Relaxed structures: Sb2Te3

Sheets with different numbers of (100) layers were taken from layered Sb2Te3, stacked as in the bulk. Each sheet stands free in vacuum, and its atoms and in-plane lattice relaxed.

Sb2Te3 (Pnma), relaxed in PBE+D4 (VASP):
{"group": "Pnma", "cell": {"a": 12.478, "b": 4.215, "c": 12.015}, "sites": [["Sb", "4c", 0.0151, 0.25, 0.3312], ["Sb", "4c", 0.148, 0.75, 0.0436], ["Te", "4c", 0.0617, 0.25, 0.8614], ["Te", "4c", 0.1321, 0.75, 0.4503], ["Te", "4c", 0.2191, 0.25, 0.2028]]}

Sb2Te3 (Pnma), relaxed in revPBE+D3(BJ) (SIESTA):
{"group": "Pnma", "cell": {"a": 12.301, "b": 4.219, "c": 12.035}, "sites": [["Sb", "4c", 0.0053, 0.25, 0.3319], ["Sb", "4c", 0.1524, 0.75, 0.0445], ["Te", "4c", 0.0643, 0.25, 0.8628], ["Te", "4c", 0.1316, 0.75, 0.4473], ["Te", "4c", 0.2206, 0.25, 0.2067]]}

A sheet of Sb2Te3 (Pnma), 1 layer, relaxed in PBE+D3(BJ) (Quantum ESPRESSO):
10
Lattice="10.3497 0 0 0 4.2376 0 0 0 18.469" pbc="T T F"
Te 8.492 3.178 5.94
Te 4.917 1.059 7.291
Sb 10.048 1.059 7.271
Sb 6.676 3.178 8.425
Te 1.758 3.178 8.749
Te 8.592 1.059 9.72
Sb 3.674 1.059 10.044
Sb 0.302 3.178 11.198
Te 5.433 3.178 11.178
Te 1.858 1.059 12.529

A sheet of Sb2Te3 (Pnma), 1 layer, relaxed in PBE+D4 (VASP):
10
Lattice="10.3193 0 0 0 4.2288 0 0 0 18.469" pbc="T T F"
Te 8.459 3.172 5.943
Te 4.898 1.057 7.29
Sb 10.018 1.057 7.271
Sb 6.654 3.172 8.425
Te 1.754 3.172 8.75
Te 8.565 1.057 9.719
Sb 3.665 1.057 10.044
Sb 0.301 3.172 11.198
Te 5.422 3.172 11.179
Te 1.861 1.057 12.526

A sheet of Sb2Te3 (Pnma), 1 layer, relaxed in revPBE+D3(BJ) (SIESTA):
10
Lattice="10.0246 0 0 0 4.2655 0 0 0 18.469" pbc="T T F"
Te 8.252 3.199 5.854
Te 4.631 1.066 7.237
Sb 9.855 1.066 7.186
Sb 6.429 3.199 8.328
Te 1.693 3.199 8.837
Te 8.331 1.066 9.632
Sb 3.595 1.066 10.141
Te 5.394 3.199 11.232
Sb 0.169 3.199 11.283
Te 1.772 1.066 12.615

A sheet of Sb2Te3 (Pnma), 2 layers, relaxed in PBE+D3(BJ) (Quantum ESPRESSO):
20
Lattice="11.4597 0 0 0 4.2089 0 0 0 24.7132" pbc="T T F"
Te 9.297 3.157 6.033
Te 6.05 1.052 7.05
Sb 10.914 1.052 7.289
Te 1.721 3.157 8.373
Sb 7.497 3.157 8.489
Sb 3.855 1.052 9.356
Te 9.656 1.052 9.839
Te 5.395 3.157 10.764
Sb 0.512 3.157 10.953
Te 2.402 1.052 11.915
Te 8.132 3.157 12.798
Sb 6.242 1.052 13.76
Te 11.124 1.052 13.949
Te 3.926 3.157 14.874
Sb 9.585 3.157 15.357
Sb 1.767 1.052 16.224
Te 7.45 1.052 16.34
Sb 5.184 3.157 17.424
Te 0.32 3.157 17.663
Te 3.567 1.052 18.68

A sheet of Sb2Te3 (Pnma), 2 layers, relaxed in PBE+D4 (VASP):
20
Lattice="11.435 0 0 0 4.2008 0 0 0 24.7132" pbc="T T F"
Te 9.274 3.151 6.027
Te 6.032 1.05 7.042
Sb 10.888 1.05 7.29
Te 1.717 3.151 8.376
Sb 7.482 3.151 8.482
Sb 3.851 1.05 9.349
Te 9.625 1.05 9.835
Te 5.387 3.151 10.76
Sb 0.514 3.151 10.955
Te 2.405 1.05 11.911
Te 8.123 3.151 12.802
Sb 6.231 1.05 13.758
Te 11.105 1.05 13.953
Te 3.907 3.151 14.878
Sb 9.569 3.151 15.365
Sb 1.764 1.05 16.232
Te 7.434 1.05 16.338
Sb 5.17 3.151 17.423
Te 0.314 3.151 17.671
Te 3.557 1.05 18.686

A sheet of Sb2Te3 (Pnma), 2 layers, relaxed in revPBE+D3(BJ) (SIESTA):
20
Lattice="11.4623 0 0 0 4.2126 0 0 0 24.7132" pbc="T T F"
Te 9.296 3.159 6.043
Te 6.036 1.053 7.06
Sb 10.92 1.053 7.331
Te 1.714 3.159 8.4
Sb 7.504 3.159 8.542
Sb 3.853 1.053 9.345
Te 9.638 1.053 9.914
Te 5.388 3.159 10.794
Sb 0.515 3.159 11.027
Te 2.448 1.053 11.968
Te 8.179 3.159 12.745
Sb 6.246 1.053 13.686
Te 11.12 1.053 13.919
Te 3.907 3.159 14.8
Sb 9.584 3.159 15.368
Sb 1.773 1.053 16.171
Te 7.445 1.053 16.313
Sb 5.188 3.159 17.382
Te 0.304 3.159 17.654
Te 3.565 1.053 18.67
